Relaxed structures: Pb7STe6

Hydrostatic pressure was applied to Pb7STe6. The atoms and the lattice relaxed at each pressure.

Pb7STe6 (R-3m), at 2 GPa, relaxed in r2SCAN (VASP):
{"group": "R-3m", "cell": {"a": 4.503, "c": 77.069}, "sites": [["Pb", "3a", 0, 0, 0], ["Pb", "6c", 0, 0, 0.147], ["Pb", "6c", 0, 0, 0.2844], ["Pb", "6c", 0, 0, 0.4312], ["S", "3b", 0, 0, 0.5], ["Te", "6c", 0, 0, 0.0734], ["Te", "6c", 0, 0, 0.211], ["Te", "6c", 0, 0, 0.3578]]}

Pb7STe6 (R-3m), at 2 GPa, relaxed in PBEsol (VASP):
{"group": "R-3m", "cell": {"a": 4.443, "c": 76.064}, "sites": [["Pb", "3a", 0, 0, 0], ["Pb", "6c", 0, 0, 0.1471], ["Pb", "6c", 0, 0, 0.2843], ["Pb", "6c", 0, 0, 0.4313], ["S", "3b", 0, 0, 0.5], ["Te", "6c", 0, 0, 0.0734], ["Te", "6c", 0, 0, 0.2109], ["Te", "6c", 0, 0, 0.3578]]}

Pb7STe6 (R-3m), at 4 GPa, relaxed in r2SCAN (VASP):
{"group": "R-3m", "cell": {"a": 4.452, "c": 76.128}, "sites": [["Pb", "3a", 0, 0, 0], ["Pb", "6c", 0, 0, 0.1471], ["Pb", "6c", 0, 0, 0.2844], ["Pb", "6c", 0, 0, 0.4313], ["S", "3b", 0, 0, 0.5], ["Te", "6c", 0, 0, 0.0734], ["Te", "6c", 0, 0, 0.2109], ["Te", "6c", 0, 0, 0.3578]]}

Pb7STe6 (R-3m), at 4 GPa, relaxed in PBEsol (VASP):
{"group": "R-3m", "cell": {"a": 4.395, "c": 75.159}, "sites": [["Pb", "3a", 0, 0, 0], ["Pb", "6c", 0, 0, 0.1472], ["Pb", "6c", 0, 0, 0.2843], ["Pb", "6c", 0, 0, 0.4314], ["S", "3b", 0, 0, 0.5], ["Te", "6c", 0, 0, 0.0735], ["Te", "6c", 0, 0, 0.2108], ["Te", "6c", 0, 0, 0.3578]]}

Pb7STe6 (R-3m), at 8 GPa, relaxed in r2SCAN (VASP):
{"group": "R-3m", "cell": {"a": 4.369, "c": 74.57}, "sites": [["Pb", "3a", 0, 0, 0], ["Pb", "6c", 0, 0, 0.1472], ["Pb", "6c", 0, 0, 0.2843], ["Pb", "6c", 0, 0, 0.4314], ["S", "3b", 0, 0, 0.5], ["Te", "6c", 0, 0, 0.0735], ["Te", "6c", 0, 0, 0.2108], ["Te", "6c", 0, 0, 0.3578]]}

Pb7STe6 (R-3m), at 8 GPa, relaxed in PBEsol (VASP):
{"group": "R-3m", "cell": {"a": 4.317, "c": 73.67}, "sites": [["Pb", "3a", 0, 0, 0], ["Pb", "6c", 0, 0, 0.1474], ["Pb", "6c", 0, 0, 0.2843], ["Pb", "6c", 0, 0, 0.4315], ["S", "3b", 0, 0, 0.5], ["Te", "6c", 0, 0, 0.0736], ["Te", "6c", 0, 0, 0.2106], ["Te", "6c", 0, 0, 0.3578]]}
